Relaxed structures: BaZnSi

In BaZnSi, every Zn atom was replaced by Li, Mg, Cu or Hg. Each began in the structure of BaZnSi, and the atoms and the lattice relaxed within its symmetry.

BaZnSi (P63/mmc), relaxed in PBEsol (VASP):
{"group": "P6_3/mmc", "cell": {"a": 4.301, "c": 9.695}, "sites": [["Ba", "2a", 0, 0, 0], ["Si", "2d", "1/3", "2/3", 0.75], ["Zn", "2c", "1/3", "2/3", 0.25]]}

BaZnSi (P63/mmc), relaxed in r2SCAN (GPAW):
{"group": "P6_3/mmc", "cell": {"a": 4.348, "c": 9.885}, "sites": [["Ba", "2a", 0, 0, 0], ["Si", "2d", "1/3", "2/3", 0.75], ["Zn", "2c", "1/3", "2/3", 0.25]]}

BaZnSi (P63/mmc), relaxed in rMS-RPBEl (VASP):
{"group": "P6_3/mmc", "cell": {"a": 4.381, "c": 9.863}, "sites": [["Ba", "2a", 0, 0, 0], ["Si", "2d", "1/3", "2/3", 0.75], ["Zn", "2c", "1/3", "2/3", 0.25]]}

BaZnSi (P63/mmc), relaxed in LDA (SIESTA):
{"group": "P6_3/mmc", "cell": {"a": 4.283, "c": 9.516}, "sites": [["Ba", "2a", 0, 0, 0], ["Si", "2d", "1/3", "2/3", 0.75], ["Zn", "2c", "1/3", "2/3", 0.25]]}

BaLiSi (P63/mmc), unstable to distortion according to a learned potential, relaxed in r2SCAN (GPAW) (doubtful: it relaxed to a cell whose proportions differ from the given one's by over 8%):
{"group": "P6_3/mmc", "cell": {"a": 4.701, "c": 9.184}, "sites": [["Ba", "2a", 0, 0, 0], ["Li", "2c", "1/3", "2/3", 0.25], ["Si", "2d", "1/3", "2/3", 0.75]]}

BaLiSi (P63/mmc), unstable to distortion according to a learned potential, relaxed in rMS-RPBEl (VASP):
{"group": "P6_3/mmc", "cell": {"a": 4.807, "c": 8.817}, "sites": [["Ba", "2a", 0, 0, 0], ["Li", "2c", "1/3", "2/3", 0.25], ["Si", "2d", "1/3", "2/3", 0.75]]}

BaMgSi (P63/mmc), relaxed in r2SCAN (GPAW):
{"group": "P6_3/mmc", "cell": {"a": 4.705, "c": 9.607}, "sites": [["Ba", "2a", 0, 0, 0], ["Mg", "2c", "1/3", "2/3", 0.25], ["Si", "2d", "1/3", "2/3", 0.75]]}

BaMgSi (P63/mmc), relaxed in rMS-RPBEl (VASP):
{"group": "P6_3/mmc", "cell": {"a": 4.738, "c": 9.604}, "sites": [["Ba", "2a", 0, 0, 0], ["Mg", "2c", "1/3", "2/3", 0.25], ["Si", "2d", "1/3", "2/3", 0.75]]}

BaCuSi (P63/mmc), relaxed in PBEsol (VASP):
{"group": "P6_3/mmc", "cell": {"a": 4.128, "c": 9.82}, "sites": [["Ba", "2a", 0, 0, 0], ["Cu", "2c", "1/3", "2/3", 0.25], ["Si", "2d", "1/3", "2/3", 0.75]]}

BaCuSi (P63/mmc), relaxed in r2SCAN (GPAW):
{"group": "P6_3/mmc", "cell": {"a": 4.189, "c": 10.018}, "sites": [["Ba", "2a", 0, 0, 0], ["Cu", "2c", "1/3", "2/3", 0.25], ["Si", "2d", "1/3", "2/3", 0.75]]}

BaCuSi (P63/mmc), relaxed in rMS-RPBEl (VASP):
{"group": "P6_3/mmc", "cell": {"a": 4.201, "c": 10.009}, "sites": [["Ba", "2a", 0, 0, 0], ["Cu", "2c", "1/3", "2/3", 0.25], ["Si", "2d", "1/3", "2/3", 0.75]]}

BaHgSi (P63/mmc), relaxed in r2SCAN (GPAW):
{"group": "P6_3/mmc", "cell": {"a": 4.59, "c": 9.769}, "sites": [["Ba", "2a", 0, 0, 0], ["Hg", "2c", "1/3", "2/3", 0.25], ["Si", "2d", "1/3", "2/3", 0.75]]}

BaHgSi (P63/mmc), relaxed in rMS-RPBEl (VASP):
{"group": "P6_3/mmc", "cell": {"a": 4.582, "c": 9.864}, "sites": [["Ba", "2a", 0, 0, 0], ["Hg", "2c", "1/3", "2/3", 0.25], ["Si", "2d", "1/3", "2/3", 0.75]]}

BaHgSi (P63/mmc), relaxed in LDA (SIESTA):
{"group": "P6_3/mmc", "cell": {"a": 4.478, "c": 9.397}, "sites": [["Ba", "2a", 0, 0, 0], ["Hg", "2c", "1/3", "2/3", 0.25], ["Si", "2d", "1/3", "2/3", 0.75]]}

BaLiSi (P63/mmc), held on the lattice of BaZnSi, relaxed in PBEsol (VASP):
{"group": "P6_3/mmc", "cell": {"a": 4.301, "c": 9.695}, "sites": [["Ba", "2a", 0, 0, 0], ["Li", "2c", "1/3", "2/3", 0.25], ["Si", "2d", "1/3", "2/3", 0.75]]}

BaLiSi (P63/mmc), held on the lattice of BaZnSi, relaxed in r2SCAN (GPAW):
{"group": "P6_3/mmc", "cell": {"a": 4.349, "c": 9.885}, "sites": [["Ba", "2a", 0, 0, 0], ["Li", "2c", "1/3", "2/3", 0.25], ["Si", "2d", "1/3", "2/3", 0.75]]}

BaLiSi (P63/mmc), held on the lattice of BaZnSi, relaxed in rMS-RPBEl (VASP):
{"group": "P6_3/mmc", "cell": {"a": 4.381, "c": 9.863}, "sites": [["Ba", "2a", 0, 0, 0], ["Li", "2c", "1/3", "2/3", 0.25], ["Si", "2d", "1/3", "2/3", 0.75]]}
